Relaxed structures from a DFT study of Nb on Ga's site in Ga2O3 (R-3c)

They can include metastable forms and reference structures, such as a clean host or a free molecule. Learned potentials proposed many of the starting structures, and made any amorphous part.

A periodic cell (Ga31NbO48, charge +2), relaxed in r2SCAN:
80
Lattice="-4.9855 -8.6352 0 -9.971 0 0 -4.9855 -2.8784 -8.9624" pbc="T T T"
Ga -14.954 -8.637 -8.662
Ga -10.009 -8.583 -8.721
Ga -7.503 -4.378 -8.722
Ga -12.393 -4.311 -8.721
O -9.223 -7.068 -7.855
O -11.477 -5.75 -7.856
O -9.206 -4.454 -7.855
O -13.956 -10.082 -7.843
O -9.047 -10.063 -7.838
O -16.703 -8.773 -7.844
O -11.716 -8.788 -7.835
O -14.202 -7.048 -7.845
O -6.468 -5.754 -7.836
O -14.156 -4.403 -7.837
O -6.7 -2.803 -7.84
O -11.722 -2.726 -7.833
Ga -12.451 -7.18 -7.025
Ga -7.497 -7.195 -7.024
Ga -9.958 -2.898 -7.022
Nb -4.983 -2.88 -7.02
Ga -17.353 -10.038 -6.387
Ga -12.537 -10.012 -6.388
Ga -14.97 -5.859 -6.388
Ga -9.969 -5.759 -6.426
O -15.659 -10.211 -5.593
O -10.758 -10.215 -5.586
O -13.243 -8.464 -5.594
O -8.251 -8.527 -5.618
O -15.963 -7.24 -5.593
O -10.957 -7.198 -5.611
O -13.225 -5.865 -5.618
O -8.227 -5.894 -5.612
O -10.724 -4.185 -5.611
O -5.715 -4.216 -5.59
O -8.43 -2.886 -5.618
O -13.432 -2.847 -5.59
Ga -9.971 -8.615 -4.762
Ga -12.443 -4.329 -4.761
Ga -7.492 -4.331 -4.761
Ga -14.955 -8.638 -4.737
Ga -12.462 -7.191 -4.181
Ga -7.481 -7.199 -4.18
Ga -9.964 -2.884 -4.18
Ga -4.984 -2.879 -4.065
O -11.477 -8.634 -3.369
O -6.497 -8.638 -3.354
O -14.199 -7.324 -3.354
O -9.208 -7.326 -3.362
O -11.709 -5.632 -3.361
O -6.725 -5.624 -3.368
O -8.99 -4.315 -3.362
O -4 -4.331 -3.365
O -11.704 -3.013 -3.367
O -6.732 -3.005 -3.363
O -9.212 -1.31 -3.353
O -4.217 -1.301 -3.365
Ga -9.968 -5.759 -2.546
Ga -4.996 -5.769 -2.548
Ga -7.48 -1.423 -2.547
Ga -2.474 -1.446 -2.547
Ga -9.95 -8.634 -1.953
Ga -12.467 -4.339 -1.952
Ga -7.49 -4.303 -1.952
Ga -14.955 -8.636 -1.945
O -8.214 -8.774 -1.11
O -13.215 -8.747 -1.103
O -10.693 -7.074 -1.123
O -5.758 -7.077 -1.104
O -13.457 -5.771 -1.109
O -8.47 -5.729 -1.122
O -10.742 -4.478 -1.123
O -5.749 -4.44 -1.143
O -3.251 -2.766 -1.141
O -8.238 -2.731 -1.11
O -10.933 -1.452 -1.103
O -5.95 -1.439 -1.142
Ga -12.412 -7.179 -0.338
Ga -7.515 -7.165 -0.338
Ga -9.979 -2.932 -0.34
Ga -4.983 -2.881 -0.307

A periodic cell (Ga31NbO48, atomic moments summing to 1.7 μB), relaxed in r2SCAN:
80
Lattice="-4.9855 -8.6352 0 -9.971 0 0 -4.9855 -2.8784 -8.9624" pbc="T T T"
Ga -14.954 -8.635 -8.666
Ga -9.972 -8.603 -8.689
Ga -12.427 -4.331 -8.691
Ga -7.503 -4.339 -8.687
O -8.915 -9.962 -7.901
O -11.468 -5.773 -7.85
O -14.132 -4.557 -7.9
O -6.85 -2.742 -7.894
O -14.002 -10.063 -7.836
O -11.7 -8.767 -7.84
O -16.666 -8.741 -7.837
O -14.194 -7.093 -7.836
O -9.206 -7.048 -7.849
O -6.49 -5.751 -7.837
O -9.229 -4.45 -7.848
O -11.71 -2.748 -7.842
Ga -12.457 -7.196 -7.021
Ga -7.479 -7.192 -7.019
Ga -9.97 -2.883 -7.02
Nb -4.982 -2.885 -7.022
Ga -12.499 -10.059 -6.431
Ga -17.414 -10.048 -6.434
Ga -14.95 -5.801 -6.428
Ga -9.97 -5.759 -6.432
O -15.698 -10.208 -5.595
O -13.225 -8.497 -5.595
O -8.24 -8.507 -5.601
O -15.943 -7.21 -5.593
O -10.953 -7.192 -5.602
O -13.213 -5.884 -5.604
O -8.236 -5.895 -5.603
O -10.722 -4.192 -5.604
O -8.455 -2.886 -5.6
O -10.776 -10.178 -5.542
O -5.741 -4.254 -5.536
O -13.393 -2.848 -5.544
Ga -14.955 -8.638 -4.769
Ga -9.974 -8.622 -4.766
Ga -12.448 -4.323 -4.767
Ga -7.49 -4.333 -4.764
Ga -12.462 -7.194 -4.186
Ga -7.478 -7.201 -4.185
Ga -9.966 -2.88 -4.187
Ga -4.986 -2.881 -4.118
O -6.494 -8.637 -3.363
O -14.198 -7.326 -3.365
O -9.216 -7.322 -3.366
O -11.701 -5.624 -3.368
O -8.99 -4.325 -3.367
O -3.997 -4.319 -3.355
O -6.725 -3.014 -3.353
O -9.215 -1.309 -3.363
O -4.23 -1.306 -3.354
O -11.488 -8.626 -3.346
O -6.727 -5.642 -3.341
O -11.69 -3.007 -3.343
Ga -9.969 -5.759 -2.537
Ga -4.979 -5.765 -2.54
Ga -7.484 -1.44 -2.54
Ga -2.487 -1.435 -2.539
Ga -14.954 -8.638 -1.948
Ga -9.979 -8.632 -1.949
Ga -12.452 -4.313 -1.95
Ga -7.475 -4.331 -1.948
O -8.248 -8.769 -1.152
O -13.435 -5.742 -1.154
O -8.224 -2.766 -1.152
O -13.217 -8.765 -1.121
O -10.728 -7.064 -1.125
O -5.74 -7.074 -1.116
O -8.46 -5.763 -1.121
O -10.719 -4.451 -1.123
O -5.735 -4.449 -1.126
O -3.249 -2.751 -1.124
O -10.946 -1.44 -1.113
O -5.963 -1.445 -1.125
Ga -12.46 -7.175 -0.309
Ga -7.495 -7.205 -0.307
Ga -9.951 -2.894 -0.306
Ga -4.982 -2.882 -0.296

A periodic cell (Ga31NbO48, charge +1, atomic moments summing to 0.9 μB), relaxed in r2SCAN:
80
Lattice="-4.9855 -8.6352 0 -9.971 0 0 -4.9855 -2.8784 -8.9624" pbc="T T T"
Ga -14.952 -8.64 -8.67
Ga -9.973 -8.598 -8.697
Ga -7.503 -4.375 -8.725
Ga -12.414 -4.317 -8.704
O -8.945 -10.017 -7.889
O -9.205 -7.055 -7.854
O -11.462 -5.759 -7.857
O -9.204 -4.447 -7.855
O -6.752 -2.779 -7.871
O -13.957 -10.074 -7.841
O -16.676 -8.751 -7.845
O -11.701 -8.785 -7.831
O -14.185 -7.08 -7.848
O -6.475 -5.753 -7.848
O -14.12 -4.507 -7.845
O -11.699 -2.74 -7.842
Ga -12.44 -7.183 -7.024
Ga -7.477 -7.19 -7.022
Ga -9.958 -2.887 -7.025
Nb -5.035 -2.896 -7.023
Ga -17.392 -10.044 -6.431
Ga -12.523 -10.013 -6.384
Ga -14.938 -5.835 -6.419
Ga -9.962 -5.753 -6.432
O -15.682 -10.206 -5.602
O -10.764 -10.172 -5.555
O -13.237 -8.467 -5.589
O -8.234 -8.512 -5.609
O -15.944 -7.22 -5.597
O -10.947 -7.188 -5.607
O -13.204 -5.879 -5.606
O -8.224 -5.889 -5.61
O -5.718 -4.256 -5.571
O -10.72 -4.183 -5.611
O -13.439 -2.85 -5.595
O -8.431 -2.883 -5.615
Ga -14.959 -8.636 -4.751
Ga -9.963 -8.605 -4.765
Ga -12.449 -4.318 -4.774
Ga -7.482 -4.331 -4.762
Ga -12.461 -7.183 -4.18
Ga -7.473 -7.197 -4.187
Ga -9.963 -2.88 -4.19
Ga -4.986 -2.87 -4.106
O -11.48 -8.622 -3.357
O -6.492 -8.633 -3.356
O -14.197 -7.321 -3.355
O -9.204 -7.318 -3.362
O -11.7 -5.62 -3.365
O -6.721 -5.63 -3.357
O -8.987 -4.316 -3.371
O -3.997 -4.318 -3.371
O -11.701 -3.005 -3.371
O -6.726 -3.006 -3.363
O -9.211 -1.309 -3.364
O -4.219 -1.298 -3.362
Ga -2.478 -1.438 -2.553
Ga -9.966 -5.753 -2.544
Ga -4.982 -5.759 -2.542
Ga -7.479 -1.427 -2.543
Ga -9.962 -8.63 -1.951
Ga -12.454 -4.325 -1.957
Ga -7.478 -4.313 -1.954
Ga -14.951 -8.634 -1.944
O -13.213 -8.763 -1.119
O -8.222 -8.768 -1.124
O -10.709 -7.067 -1.122
O -5.749 -7.076 -1.106
O -13.443 -5.751 -1.137
O -8.463 -5.741 -1.128
O -10.725 -4.459 -1.129
O -5.741 -4.447 -1.134
O -3.252 -2.758 -1.145
O -8.227 -2.75 -1.134
O -10.936 -1.448 -1.111
O -5.95 -1.442 -1.137
Ga -12.444 -7.182 -0.322
Ga -7.505 -7.171 -0.33
Ga -9.956 -2.912 -0.319
Ga -4.984 -2.884 -0.306

A periodic cell (Ga75NbO114, charge +2), relaxed in r2SCAN:
190
Lattice="7.4783 10.0743 4.4812 12.4638 -1.4392 -4.4812 -4.9855 11.5135 -4.4812" pbc="T T T"
O 8.281 8.568 -7.841
O 5.772 10.136 -7.841
O 8.385 11.523 -7.841
Nb 7.48 10.075 -7.019
Ga 7.465 7.1 -6.389
Ga 4.91 11.575 -6.389
Ga 10.064 11.55 -6.389
O 9.206 4.467 -5.609
O 6.481 5.721 -5.586
O 11.473 5.775 -5.606
O 4.242 7.067 -5.607
O 9.205 7.094 -5.616
O 6.747 8.743 -5.587
O 1.759 8.767 -5.606
O 11.704 8.775 -5.608
O 4.035 10.071 -5.616
O 8.999 10.108 -5.586
O 1.76 11.384 -5.608
O 6.691 11.375 -5.586
O 11.749 11.388 -5.586
O 4.208 13.116 -5.586
O 9.198 13.06 -5.616
O 6.493 14.383 -5.607
O 11.473 14.374 -5.608
O 9.207 15.683 -5.606
Ga 7.479 4.296 -4.759
Ga 12.459 4.343 -4.785
Ga 0.026 8.629 -4.785
Ga 2.475 12.965 -4.759
Ga 12.485 12.965 -4.758
Ga 9.954 17.253 -4.785
Ga 4.968 8.625 -4.747
Ga 9.991 8.626 -4.747
Ga 7.479 12.975 -4.747
Ga 12.419 1.5 -4.242
Ga 4.977 5.748 -4.173
Ga 9.968 5.752 -4.184
Ga -2.417 10.085 -4.243
Ga 2.491 10.082 -4.184
Ga 12.478 10.072 -4.173
Ga 4.982 14.406 -4.173
Ga 9.979 14.392 -4.184
Ga 12.436 18.641 -4.242
Ga 7.479 10.076 -4.05
O 8.484 -0.013 -3.367
O 10.715 1.282 -3.35
O 8.235 3 -3.358
O 13.208 3.006 -3.368
O 5.968 4.317 -3.352
O 10.951 4.312 -3.369
O 3.244 5.631 -3.357
O 8.234 5.626 -3.364
O 13.215 5.623 -3.363
O 0.755 7.334 -3.363
O 5.744 7.327 -3.363
O 10.724 7.323 -3.36
O -1.507 8.65 -3.368
O 3.474 8.642 -3.36
O 8.463 8.625 -3.355
O 13.447 8.629 -3.357
O 5.731 9.949 -3.355
O 10.728 9.947 -3.363
O 0.753 9.951 -3.369
O 3.249 11.647 -3.364
O 13.223 11.645 -3.351
O -1.753 11.671 -3.351
O 8.244 11.653 -3.355
O 0.974 12.959 -3.358
O 5.967 12.953 -3.363
O 10.955 12.954 -3.364
O -1.759 14.25 -3.367
O 3.248 14.265 -3.351
O 8.24 14.261 -3.361
O 13.229 14.267 -3.358
O 5.748 15.966 -3.357
O 10.734 15.963 -3.369
O 15.714 15.989 -3.367
O 8.468 17.269 -3.363
O 13.477 17.274 -3.351
O 10.738 18.571 -3.368
Ga 4.987 2.882 -2.537
Ga 9.967 2.893 -2.532
Ga 14.942 2.885 -2.545
Ga -2.478 7.208 -2.545
Ga 2.488 7.2 -2.532
Ga 7.476 7.18 -2.521
Ga 12.465 7.191 -2.532
Ga 0.016 11.512 -2.532
Ga 4.974 11.526 -2.52
Ga 9.989 11.52 -2.52
Ga 14.955 11.514 -2.537
Ga 2.496 15.831 -2.537
Ga 7.485 15.835 -2.532
Ga 12.455 15.82 -2.532
Ga 9.975 20.133 -2.545
Ga 5.012 -0.003 -1.964
Ga 17.441 12.977 -1.964
Ga -0.015 17.251 -1.964
Ga 2.487 4.321 -1.949
Ga 7.479 4.316 -1.937
Ga 12.453 4.319 -1.948
Ga 0.008 8.645 -1.948
Ga 4.982 8.629 -1.928
Ga 9.981 8.635 -1.928
Ga 14.959 8.628 -1.949
Ga 2.492 12.955 -1.937
Ga 7.476 12.961 -1.928
Ga 12.467 12.954 -1.937
Ga 4.993 17.276 -1.949
Ga 9.977 17.261 -1.948
O 4.257 1.563 -1.127
O 1.497 2.87 -1.113
O 6.494 2.885 -1.115
O -0.764 4.203 -1.133
O 4.217 4.18 -1.115
O 9.217 4.195 -1.118
O 1.73 5.886 -1.123
O 6.72 5.885 -1.119
O 11.707 5.886 -1.12
O 16.687 5.872 -1.133
O 4 7.193 -1.119
O 8.99 7.2 -1.116
O 13.982 7.19 -1.122
O 1.738 8.509 -1.12
O 6.723 8.509 -1.122
O 11.715 8.504 -1.119
O 16.71 8.497 -1.113
O 4.234 10.204 -1.116
O 9.214 10.204 -1.122
O 14.216 10.197 -1.115
O 1.519 11.51 -1.117
O 6.5 11.513 -1.121
O 11.488 11.512 -1.118
O 16.462 11.54 -1.127
O 4.231 12.828 -1.118
O 9.214 12.821 -1.116
O 14.2 12.817 -1.116
O 1.745 14.524 -1.115
O 6.723 14.529 -1.119
O 11.703 14.52 -1.118
O 4.005 15.848 -1.114
O 8.993 15.83 -1.12
O 1.719 17.122 -1.127
O 6.727 17.149 -1.123
O 4.231 18.858 -1.113
O 6.516 20.151 -1.133
Ga 2.539 1.458 -0.344
Ga 4.98 5.752 -0.304
Ga 9.972 5.761 -0.292
Ga 2.497 10.074 -0.292
Ga 7.48 10.075 -0.295
Ga 12.474 10.072 -0.303
Ga 17.412 10.104 -0.343
Ga 4.985 14.402 -0.303
Ga 9.97 14.39 -0.292
Ga 2.488 18.663 -0.344
Ga 4.988 2.89 0.295
Ga 2.487 7.194 0.292
Ga 7.478 7.192 0.294
Ga 12.47 7.192 0.293
Ga 4.983 11.518 0.294
Ga 9.977 11.516 0.294
Ga 14.949 11.511 0.295
Ga 2.502 15.826 0.295
Ga 7.481 15.839 0.292
O 5.739 4.449 1.121
O 3.467 5.753 1.114
O 8.46 5.764 1.13
O 5.742 7.062 1.119
O 10.732 7.068 1.12
O 3.249 8.762 1.12
O 8.235 8.766 1.124
O 13.23 8.762 1.115
O 5.967 10.076 1.124
O 10.958 10.078 1.119
O 3.255 11.382 1.13
O 8.236 11.385 1.124
O 13.223 11.382 1.121
O 5.738 13.087 1.119
O 10.723 13.08 1.13
O 3.476 14.396 1.12
O 8.457 14.395 1.119
O 5.742 15.712 1.115
Ga 4.987 8.63 1.917
Ga 9.979 8.64 1.917
Ga 7.473 12.957 1.917
Ga 7.479 10.075 2.516
O 6.515 8.626 3.374
O 9.217 9.965 3.374
O 6.706 11.634 3.374

A periodic cell (Ga31NbO48, charge +2), relaxed in HSE06:
80
Lattice="-4.9855 -8.6352 0 -9.971 0 0 -4.9855 -2.8784 -8.9624" pbc="T T T"
Ga -14.954 -8.636 -8.661
Ga -10.01 -8.584 -8.719
Ga -7.501 -4.38 -8.719
Ga -12.395 -4.309 -8.719
O -9.224 -7.069 -7.853
O -11.478 -5.748 -7.854
O -9.204 -4.453 -7.853
O -13.954 -10.081 -7.843
O -9.063 -10.077 -7.836
O -16.704 -8.776 -7.844
O -11.719 -8.784 -7.837
O -14.203 -7.046 -7.843
O -6.469 -5.76 -7.838
O -14.159 -4.382 -7.835
O -6.681 -2.809 -7.837
O -11.717 -2.725 -7.837
Ga -12.45 -7.177 -7.026
Ga -7.499 -7.197 -7.027
Ga -9.957 -2.899 -7.026
Nb -4.983 -2.881 -7.015
Ga -17.35 -10.042 -6.389
Ga -12.538 -10.009 -6.389
Ga -14.974 -5.86 -6.388
Ga -9.969 -5.758 -6.423
O -15.661 -10.209 -5.591
O -10.756 -10.218 -5.594
O -13.242 -8.466 -5.591
O -8.247 -8.531 -5.618
O -15.961 -7.239 -5.591
O -10.956 -7.198 -5.611
O -13.229 -5.867 -5.618
O -8.228 -5.895 -5.612
O -10.724 -4.185 -5.611
O -5.715 -4.212 -5.597
O -8.431 -2.882 -5.618
O -13.437 -2.847 -5.595
Ga -9.969 -8.617 -4.768
Ga -12.445 -4.329 -4.767
Ga -7.493 -4.329 -4.768
Ga -14.954 -8.637 -4.735
Ga -12.461 -7.193 -4.181
Ga -7.479 -7.199 -4.181
Ga -9.965 -2.881 -4.18
Ga -4.984 -2.878 -4.058
O -11.475 -8.636 -3.371
O -6.496 -8.638 -3.353
O -14.197 -7.323 -3.352
O -9.207 -7.327 -3.363
O -11.711 -5.63 -3.362
O -6.724 -5.623 -3.371
O -8.988 -4.313 -3.363
O -4.001 -4.328 -3.362
O -11.705 -3.013 -3.369
O -6.729 -3.005 -3.36
O -9.212 -1.309 -3.352
O -4.218 -1.304 -3.36
Ga -9.969 -5.758 -2.551
Ga -4.996 -5.77 -2.552
Ga -7.48 -1.424 -2.551
Ga -2.473 -1.445 -2.551
Ga -14.954 -8.636 -1.938
Ga -9.951 -8.635 -1.948
Ga -12.469 -4.336 -1.948
Ga -7.487 -4.305 -1.948
O -8.215 -8.773 -1.109
O -13.212 -8.748 -1.107
O -10.696 -7.072 -1.125
O -5.76 -7.076 -1.106
O -13.455 -5.771 -1.108
O -8.47 -5.732 -1.124
O -10.741 -4.476 -1.125
O -5.746 -4.441 -1.138
O -3.252 -2.763 -1.137
O -8.238 -2.735 -1.11
O -10.934 -1.454 -1.105
O -5.952 -1.44 -1.137
Ga -12.414 -7.182 -0.341
Ga -7.513 -7.166 -0.341
Ga -9.98 -2.93 -0.342
Ga -4.983 -2.881 -0.299

A periodic cell (Ga31NbO48, net moment 2 μB), relaxed in HSE06:
80
Lattice="-4.9855 -8.6352 0 -9.971 0 0 -4.9855 -2.8784 -8.9624" pbc="T T T"
Ga -14.954 -8.636 -8.664
Ga -9.975 -8.602 -8.685
Ga -12.423 -4.328 -8.688
Ga -7.501 -4.343 -8.684
O -8.917 -9.966 -7.905
O -14.131 -4.556 -7.9
O -6.846 -2.744 -7.897
O -14.002 -10.065 -7.834
O -11.702 -8.767 -7.838
O -16.666 -8.741 -7.835
O -14.192 -7.095 -7.835
O -9.206 -7.049 -7.847
O -11.468 -5.772 -7.848
O -6.491 -5.754 -7.838
O -9.227 -4.448 -7.846
O -11.709 -2.747 -7.84
Ga -12.455 -7.197 -7.02
Ga -7.478 -7.191 -7.019
Ga -9.972 -2.883 -7.02
Nb -4.986 -2.884 -7.003
Ga -12.499 -10.06 -6.428
Ga -17.418 -10.05 -6.433
Ga -14.951 -5.8 -6.427
Ga -9.969 -5.758 -6.429
O -15.701 -10.206 -5.595
O -13.226 -8.5 -5.595
O -8.238 -8.508 -5.601
O -15.941 -7.21 -5.593
O -10.951 -7.193 -5.601
O -13.215 -5.886 -5.603
O -8.235 -5.892 -5.602
O -10.724 -4.192 -5.603
O -13.395 -2.856 -5.552
O -8.457 -2.884 -5.601
O -10.771 -10.174 -5.548
O -5.744 -4.252 -5.545
Ga -14.955 -8.638 -4.77
Ga -9.971 -8.623 -4.769
Ga -12.45 -4.324 -4.77
Ga -7.489 -4.329 -4.769
Ga -12.462 -7.195 -4.187
Ga -7.478 -7.2 -4.186
Ga -9.967 -2.88 -4.187
Ga -4.987 -2.881 -4.125
O -6.495 -8.636 -3.363
O -14.197 -7.325 -3.364
O -9.216 -7.321 -3.368
O -11.701 -5.625 -3.369
O -8.99 -4.325 -3.37
O -3.999 -4.315 -3.357
O -6.721 -3.013 -3.355
O -9.215 -1.309 -3.363
O -4.231 -1.309 -3.356
O -11.488 -8.628 -3.346
O -6.726 -5.639 -3.343
O -11.693 -3.004 -3.345
Ga -9.969 -5.758 -2.538
Ga -4.978 -5.763 -2.541
Ga -7.484 -1.442 -2.541
Ga -2.489 -1.433 -2.54
Ga -14.954 -8.637 -1.948
Ga -9.979 -8.633 -1.948
Ga -12.452 -4.311 -1.949
Ga -7.474 -4.331 -1.948
O -8.249 -8.769 -1.15
O -13.434 -5.741 -1.153
O -8.223 -2.768 -1.152
O -13.22 -8.767 -1.119
O -10.73 -7.066 -1.125
O -5.738 -7.075 -1.116
O -8.458 -5.764 -1.121
O -10.718 -4.448 -1.124
O -5.735 -4.448 -1.124
O -3.25 -2.751 -1.123
O -10.946 -1.437 -1.113
O -5.962 -1.446 -1.124
Ga -12.463 -7.177 -0.31
Ga -7.492 -7.208 -0.308
Ga -9.949 -2.89 -0.307
Ga -4.982 -2.881 -0.294

A periodic cell (Ga31NbO48, charge +1, net moment 1 μB), relaxed in HSE06:
80
Lattice="-4.9855 -8.6352 0 -9.971 0 0 -4.9855 -2.8784 -8.9624" pbc="T T T"
Ga -14.952 -8.639 -8.667
Ga -9.97 -8.604 -8.691
Ga -7.502 -4.377 -8.725
Ga -12.417 -4.317 -8.698
O -8.95 -10.03 -7.886
O -9.206 -7.057 -7.852
O -11.463 -5.759 -7.855
O -9.202 -4.447 -7.853
O -6.73 -2.786 -7.872
O -13.955 -10.075 -7.842
O -16.675 -8.751 -7.842
O -11.7 -8.783 -7.833
O -14.185 -7.08 -7.845
O -6.476 -5.756 -7.85
O -14.128 -4.494 -7.848
O -11.698 -2.74 -7.84
Ga -12.438 -7.183 -7.027
Ga -7.477 -7.19 -7.025
Ga -9.958 -2.888 -7.029
Nb -5.033 -2.895 -7.013
Ga -17.391 -10.043 -6.432
Ga -12.523 -10.01 -6.387
Ga -14.938 -5.835 -6.421
Ga -9.961 -5.753 -6.429
O -15.684 -10.205 -5.602
O -10.76 -10.174 -5.566
O -13.236 -8.471 -5.588
O -8.233 -8.513 -5.608
O -15.942 -7.218 -5.596
O -10.947 -7.188 -5.608
O -13.205 -5.88 -5.605
O -8.225 -5.888 -5.61
O -10.721 -4.183 -5.611
O -5.719 -4.248 -5.583
O -13.445 -2.853 -5.601
O -8.431 -2.878 -5.617
Ga -14.96 -8.635 -4.753
Ga -9.964 -8.606 -4.77
Ga -12.449 -4.318 -4.776
Ga -7.482 -4.328 -4.768
Ga -12.461 -7.186 -4.179
Ga -7.474 -7.194 -4.187
Ga -9.964 -2.879 -4.189
Ga -4.985 -2.867 -4.097
O -11.48 -8.625 -3.358
O -6.493 -8.632 -3.358
O -14.197 -7.32 -3.355
O -9.206 -7.32 -3.363
O -11.702 -5.62 -3.365
O -6.72 -5.627 -3.359
O -8.986 -4.316 -3.373
O -3.999 -4.314 -3.371
O -11.703 -3.003 -3.372
O -6.722 -3.006 -3.363
O -9.211 -1.308 -3.366
O -4.22 -1.299 -3.361
Ga -2.478 -1.436 -2.557
Ga -9.967 -5.753 -2.545
Ga -4.981 -5.759 -2.545
Ga -7.481 -1.429 -2.545
Ga -12.453 -4.323 -1.954
Ga -7.476 -4.315 -1.95
Ga -14.951 -8.634 -1.941
Ga -9.966 -8.63 -1.945
O -13.214 -8.765 -1.12
O -8.225 -8.768 -1.124
O -10.716 -7.067 -1.12
O -5.747 -7.076 -1.107
O -13.442 -5.75 -1.139
O -8.462 -5.746 -1.128
O -10.723 -4.454 -1.13
O -5.739 -4.45 -1.129
O -8.225 -2.753 -1.136
O -3.254 -2.757 -1.142
O -10.937 -1.448 -1.115
O -5.954 -1.442 -1.132
Ga -12.453 -7.184 -0.318
Ga -7.499 -7.175 -0.331
Ga -9.952 -2.904 -0.318
Ga -4.986 -2.885 -0.301

A periodic cell (Ga31NbO48, charge +2), relaxed in DD-RSH-CAM:
80
Lattice="-4.9855 -8.6352 0 -9.971 0 0 -4.9855 -2.8784 -8.9624" pbc="T T T"
Ga -14.954 -8.636 -8.667
Ga -10.011 -8.584 -8.722
Ga -7.501 -4.381 -8.722
Ga -12.394 -4.309 -8.723
O -9.224 -7.069 -7.853
O -11.478 -5.748 -7.854
O -9.204 -4.453 -7.853
O -13.953 -10.081 -7.844
O -9.064 -10.081 -7.835
O -16.705 -8.777 -7.844
O -11.721 -8.782 -7.837
O -14.203 -7.045 -7.844
O -6.47 -5.762 -7.839
O -14.161 -4.378 -7.834
O -6.677 -2.809 -7.835
O -11.715 -2.724 -7.837
Ga -12.45 -7.176 -7.021
Ga -7.5 -7.197 -7.022
Ga -9.956 -2.899 -7.021
Nb -4.983 -2.881 -7.012
Ga -17.348 -10.04 -6.393
Ga -12.54 -10.008 -6.393
Ga -14.973 -5.862 -6.392
Ga -9.969 -5.758 -6.427
O -15.663 -10.209 -5.591
O -10.754 -10.219 -5.598
O -13.241 -8.468 -5.59
O -8.244 -8.53 -5.617
O -15.96 -7.238 -5.59
O -10.956 -7.197 -5.61
O -13.23 -5.87 -5.616
O -8.228 -5.895 -5.611
O -10.723 -4.185 -5.611
O -5.715 -4.21 -5.601
O -8.433 -2.88 -5.616
O -13.439 -2.849 -5.6
Ga -9.967 -8.616 -4.764
Ga -12.445 -4.331 -4.763
Ga -7.495 -4.328 -4.764
Ga -14.954 -8.637 -4.731
Ga -12.461 -7.195 -4.184
Ga -7.478 -7.198 -4.184
Ga -9.967 -2.881 -4.184
Ga -4.984 -2.878 -4.061
O -11.474 -8.637 -3.372
O -6.495 -8.638 -3.353
O -14.198 -7.323 -3.352
O -9.206 -7.328 -3.363
O -11.712 -5.63 -3.362
O -6.723 -5.621 -3.372
O -8.988 -4.312 -3.363
O -4.001 -4.327 -3.361
O -11.708 -3.012 -3.371
O -6.727 -3.006 -3.359
O -9.212 -1.308 -3.352
O -4.22 -1.305 -3.359
Ga -9.969 -5.758 -2.548
Ga -4.995 -5.769 -2.548
Ga -7.48 -1.424 -2.548
Ga -2.474 -1.445 -2.547
Ga -9.951 -8.635 -1.952
Ga -12.469 -4.336 -1.951
Ga -7.487 -4.305 -1.951
Ga -14.954 -8.636 -1.942
O -8.215 -8.773 -1.108
O -13.211 -8.75 -1.107
O -10.697 -7.072 -1.126
O -5.759 -7.075 -1.107
O -13.455 -5.771 -1.107
O -8.47 -5.733 -1.125
O -10.74 -4.476 -1.126
O -5.746 -4.442 -1.137
O -3.251 -2.763 -1.136
O -8.238 -2.735 -1.109
O -10.936 -1.454 -1.105
O -5.953 -1.44 -1.136
Ga -12.414 -7.183 -0.339
Ga -7.513 -7.165 -0.338
Ga -9.981 -2.93 -0.34
Ga -4.983 -2.881 -0.295

A periodic cell (Ga31NbO48, net moment 2 μB), relaxed in DD-RSH-CAM:
80
Lattice="-4.9855 -8.6352 0 -9.971 0 0 -4.9855 -2.8784 -8.9624" pbc="T T T"
Ga -14.953 -8.636 -8.666
Ga -9.973 -8.601 -8.687
Ga -12.423 -4.33 -8.689
Ga -7.502 -4.341 -8.686
O -8.911 -9.961 -7.907
O -14.129 -4.565 -7.902
O -6.854 -2.739 -7.899
O -14.001 -10.065 -7.834
O -11.703 -8.768 -7.838
O -16.666 -8.742 -7.835
O -14.193 -7.093 -7.835
O -9.207 -7.046 -7.847
O -11.466 -5.773 -7.848
O -6.489 -5.754 -7.838
O -9.229 -4.45 -7.847
O -11.71 -2.745 -7.84
Ga -12.455 -7.198 -7.018
Ga -7.478 -7.191 -7.017
Ga -9.973 -2.884 -7.018
Nb -4.984 -2.884 -7.01
Ga -12.501 -10.059 -6.429
Ga -17.416 -10.048 -6.433
Ga -14.951 -5.803 -6.428
Ga -9.97 -5.758 -6.43
O -15.7 -10.208 -5.594
O -13.226 -8.498 -5.594
O -8.236 -8.505 -5.599
O -15.942 -7.21 -5.592
O -10.953 -7.193 -5.6
O -13.214 -5.89 -5.602
O -8.234 -5.895 -5.602
O -10.724 -4.191 -5.602
O -13.395 -2.857 -5.553
O -8.461 -2.883 -5.6
O -10.77 -10.175 -5.55
O -5.746 -4.25 -5.547
Ga -14.955 -8.638 -4.768
Ga -9.972 -8.623 -4.768
Ga -12.45 -4.325 -4.769
Ga -7.489 -4.329 -4.768
Ga -12.461 -7.196 -4.187
Ga -7.476 -7.199 -4.186
Ga -9.967 -2.88 -4.188
Ga -4.986 -2.881 -4.126
O -6.493 -8.637 -3.362
O -14.197 -7.327 -3.363
O -9.217 -7.324 -3.368
O -11.702 -5.622 -3.369
O -8.987 -4.325 -3.37
O -3.997 -4.315 -3.356
O -6.72 -3.015 -3.354
O -9.216 -1.307 -3.362
O -4.233 -1.307 -3.355
O -11.486 -8.629 -3.346
O -6.725 -5.636 -3.343
O -11.695 -3.006 -3.345
Ga -9.969 -5.759 -2.537
Ga -4.976 -5.763 -2.539
Ga -7.484 -1.444 -2.539
Ga -2.49 -1.433 -2.538
Ga -12.452 -4.31 -1.951
Ga -14.954 -8.637 -1.949
Ga -9.98 -8.633 -1.95
Ga -7.473 -4.331 -1.949
O -8.25 -8.772 -1.151
O -13.435 -5.739 -1.154
O -8.221 -2.767 -1.152
O -13.22 -8.771 -1.119
O -10.73 -7.064 -1.125
O -5.737 -7.073 -1.115
O -8.46 -5.764 -1.122
O -10.717 -4.451 -1.124
O -5.734 -4.451 -1.123
O -3.25 -2.748 -1.121
O -10.948 -1.436 -1.113
O -5.964 -1.446 -1.122
Ga -12.464 -7.177 -0.309
Ga -7.493 -7.208 -0.307
Ga -9.949 -2.89 -0.306
Ga -4.983 -2.881 -0.291
